Relaxed structures: TaWC

In TaWC, every C atom was replaced by N or Ge. Each began in the structure of TaWC, and the atoms and the lattice relaxed within its symmetry.

TaWC (P3m1), relaxed in PBE (GPAW):
{"group": "P3m1", "cell": {"a": 3.1, "c": 4.781}, "sites": [["C", "1a", 0, 0, 0.994], ["Ta", "1b", "1/3", "2/3", 0.2554], ["W", "1c", "2/3", "1/3", 0.7506]]}

TaWC (P3m1), relaxed in LAK (VASP):
{"group": "P3m1", "cell": {"a": 3.108, "c": 4.789}, "sites": [["C", "1a", 0, 0, 0.9942], ["Ta", "1b", "1/3", "2/3", 0.2552], ["W", "1c", "2/3", "1/3", 0.7506]]}

TaWN (P3m1), relaxed in PBE (GPAW):
{"group": "P3m1", "cell": {"a": 3.059, "c": 4.801}, "sites": [["N", "1a", 0, 0, 0.9944], ["Ta", "1b", "1/3", "2/3", 0.2615], ["W", "1c", "2/3", "1/3", 0.7442]]}

TaWN (P3m1), relaxed in LAK (VASP):
{"group": "P3m1", "cell": {"a": 3.036, "c": 4.901}, "sites": [["N", "1a", 0, 0, 0.9945], ["Ta", "1b", "1/3", "2/3", 0.2646], ["W", "1c", "2/3", "1/3", 0.7409]]}

TaWGe (P3m1), relaxed in LAK (VASP):
{"group": "P3m1", "cell": {"a": 3.243, "c": 5.867}, "sites": [["Ge", "1a", 0, 0, 0.991], ["Ta", "1b", "1/3", "2/3", 0.3405], ["W", "1c", "2/3", "1/3", 0.6685]]}

TaWN (P3m1), held on the lattice of TaWC, relaxed in PBE (GPAW):
{"group": "P3m1", "cell": {"a": 3.1, "c": 4.78}, "sites": [["N", "1a", 0, 0, 0.9946], ["Ta", "1b", "1/3", "2/3", 0.2593], ["W", "1c", "2/3", "1/3", 0.7461]]}

TaWN (P3m1), held on the lattice of TaWC, relaxed in LAK (VASP):
{"group": "P3m1", "cell": {"a": 3.108, "c": 4.789}, "sites": [["N", "1a", 0, 0, 0.9951], ["Ta", "1b", "1/3", "2/3", 0.262], ["W", "1c", "2/3", "1/3", 0.7429]]}
